Relaxed structures: Mg2ZnO3

In Mg2ZnO3, every Mg atom was replaced by Sr or Ba. Each began in the structure of Mg2ZnO3, and the atoms and the lattice relaxed within its symmetry.

Sr2ZnO3 (Immm), unstable to distortion according to a learned potential, relaxed in r2SCAN:
{"group": "Immm", "cell": {"a": 3.384, "b": 5.032, "c": 10.262}, "sites": [["O", "2d", 0, 0.5, 0], ["O", "4j", 0, 0.5, 0.358], ["Sr", "4i", 0, 0, 0.3351], ["Zn", "2a", 0, 0, 0]]}

Sr2ZnO3 (Immm), unstable to distortion according to a learned potential, relaxed in r2SCAN+D3(BJ):
{"group": "Immm", "cell": {"a": 3.371, "b": 5.006, "c": 10.223}, "sites": [["O", "2d", 0, 0.5, 0], ["O", "4j", 0, 0.5, 0.3581], ["Sr", "4i", 0, 0, 0.3347], ["Zn", "2a", 0, 0, 0]]}

Ba2ZnO3 (Immm), unstable to distortion according to a learned potential, relaxed in r2SCAN:
{"group": "Immm", "cell": {"a": 3.459, "b": 5.32, "c": 11.087}, "sites": [["Ba", "4i", 0, 0, 0.3362], ["O", "2d", 0, 0.5, 0], ["O", "4j", 0, 0.5, 0.3723], ["Zn", "2a", 0, 0, 0]]}

Ba2ZnO3 (Immm), unstable to distortion according to a learned potential, relaxed in PBEsol:
{"group": "Immm", "cell": {"a": 3.444, "b": 5.27, "c": 10.974}, "sites": [["Ba", "4i", 0, 0, 0.336], ["O", "2d", 0, 0.5, 0], ["O", "4j", 0, 0.5, 0.3714], ["Zn", "2a", 0, 0, 0]]}

Ba2ZnO3 (Immm), unstable to distortion according to a learned potential, relaxed in r2SCAN+D3(BJ):
{"group": "Immm", "cell": {"a": 3.444, "b": 5.285, "c": 11.058}, "sites": [["Ba", "4i", 0, 0, 0.3358], ["O", "2d", 0, 0.5, 0], ["O", "4j", 0, 0.5, 0.3725], ["Zn", "2a", 0, 0, 0]]}
